Relaxed structures: PtB

The outermost plane of Pt on both faces of a (100) film of PtB was replaced by Co, Ni or Pd. The film has 16 atoms in its cell. They relaxed, at the in-plane lattice that an earlier step gave it.

A (100) film of PtB, about 8 Å thick, relaxed in PBEsol:
16
Lattice="7.5204 0 0 0 3.7957 0 0 0 18.694" pbc="T T F"
Pt 2.049 0 6.547
Pt 5.471 0 6.547
B 2.923 1.898 6.582
B 4.597 1.898 6.582
B 0.854 0 8.307
B 6.666 0 8.307
Pt 1.885 1.898 8.418
Pt 5.636 1.898 8.418
Pt 1.876 0 10.276
Pt 5.645 0 10.276
B 2.906 1.898 10.387
B 4.614 1.898 10.387
B 0.837 0 12.112
B 6.683 0 12.112
Pt 1.711 1.898 12.147
Pt 5.809 1.898 12.147

A (100) film of PtB, about 8 Å thick, with Co for the outermost Pt, spin-polarized, relaxed in PBEsol:
16
Lattice="7.5204 0 0 0 3.7957 0 0 0 18.6008" pbc="T T F"
B 2.895 1.898 6.627
B 4.625 1.898 6.627
Co 2.652 0 6.992
Co 4.868 0 6.992
B 0.873 0 8.29
B 6.647 0 8.29
Pt 1.783 1.898 8.377
Pt 5.737 1.898 8.377
Pt 1.977 0 10.224
Pt 5.543 0 10.224
B 2.887 1.898 10.31
B 4.633 1.898 10.31
Co 1.108 1.898 11.609
Co 6.412 1.898 11.609
B 0.865 0 11.973
B 6.655 0 11.973

A (100) film of PtB, about 8 Å thick, with Ni for the outermost Pt, relaxed in PBEsol:
16
Lattice="7.5204 0 0 0 3.7957 0 0 0 18.6008" pbc="T T F"
B 2.906 1.898 6.694
B 4.614 1.898 6.694
Ni 2.489 0 6.908
Ni 5.031 0 6.908
B 0.87 0 8.266
B 6.65 0 8.266
Pt 1.785 1.898 8.378
Pt 5.736 1.898 8.378
Pt 1.976 0 10.222
Pt 5.545 0 10.222
B 2.89 1.898 10.335
B 4.631 1.898 10.335
Ni 1.271 1.898 11.693
Ni 6.249 1.898 11.693
B 0.854 0 11.907
B 6.666 0 11.907

A (100) film of PtB, about 8 Å thick, with Pd for the outermost Pt, relaxed in PBEsol:
16
Lattice="7.5204 0 0 0 3.7957 0 0 0 18.6008" pbc="T T F"
Pd 2.111 0 6.495
Pd 5.41 0 6.495
B 2.928 1.898 6.63
B 4.592 1.898 6.63
B 0.853 0 8.304
B 6.667 0 8.304
Pt 1.83 1.898 8.359
Pt 5.69 1.898 8.359
Pt 1.93 0 10.242
Pt 5.59 0 10.242
B 2.907 1.898 10.297
B 4.614 1.898 10.297
B 0.832 0 11.971
B 6.688 0 11.971
Pd 1.649 1.898 12.106
Pd 5.871 1.898 12.106
